PtZnAg2 (P-6m2)

This crystal was modelled from PtAuAg2 (P-6m2) by replacing Au by Zn.

r2SCAN: meta-GGA DFT (our DFT code), gave the structure
PBEsol: plane-wave DFT (our DFT code), relaxed for itself

Computing times, on virtual CPUs of a shared AMD EPYC server
Method | k-points | One run
r2SCAN (our DFT code) | 15×15×4 | 44 s on 1 CPU
PBEsol (our DFT code) | 15×15×4 | 26 s on 1 CPU
r2SCAN+SOC (VASP) | 15×15×4 | not given
HSE06 (our DFT code) | 12×12×3 | 60 s on 2 CPUs
One run is the wall time to compute the 4-atom cell from scratch, at fixed geometry with those k-points, plus any analysis of its bands, orbitals and charges, which differs between methods.

The plasma energy is the unscreened one, from the bands' slopes on the Fermi surface, which was sampled on a fine grid of its own, and not on the k-mesh. It is not the plasmon's energy, which is shifted by transitions between bands. Among metals that have been measured, Drude fits to optical data mostly come within 10% of such values for simple and noble metals. They are up to about 40% lower for transition metals and their compounds, and lower still for strongly correlated ones. The mean over directions is a root mean square. Spin-orbit coupling can matter with Pt: in tests on metals with 5d elements, it lowered the plasma energy by 5% typically and 17% at most. The resistivity is only the part that phonons cause in a perfect, ordered crystal, by the Boltzmann equation with harmonic phonons and no thermal expansion. In tests, half of 74 compounds measured 1.1 to 2 times r2SCAN's value, or 1.2 to 2.1 times PBEsol's, in part from their defects. A quarter measured more, carbides often several times as much, and a few about a third less than was computed. Spin-orbit coupling is left out, and can matter with Pt: in tests with Ta, W, Re, Ir and Pt, leaving it out put the resistivity 4 to 36% low. The mean over directions is the inverse of the mean conductivity, and is near a polycrystal's value.

The crystal is hexagonal (P-6m2). Its primitive cell in fractional coordinates:
a, b, c = 2.818, 2.818, 9.171 Å; α, β, γ = 90°, 90°, 120°
Ag 0.3333 0.6667 0.2592
Ag 0.3333 0.6667 0.7408
Pt 0 0 0
Zn 0.6667 0.3333 0.5

Method | Formation energy (eV/atom) | Volume per atom (Å³) | Resistivity from phonons at 300 K (mean over directions), in μΩ cm | Drude plasma energy (mean over directions), in eV
r2SCAN | −0.050 | 15.77 | 5.65 | 7.16
PBEsol | −0.050 | 15.37 | 5.18 | 7.04

It has no band gap in r2SCAN. It has none in HSE06 either.

At 0 K, r2SCAN finds no imaginary vibration in a supercell of 200 atoms.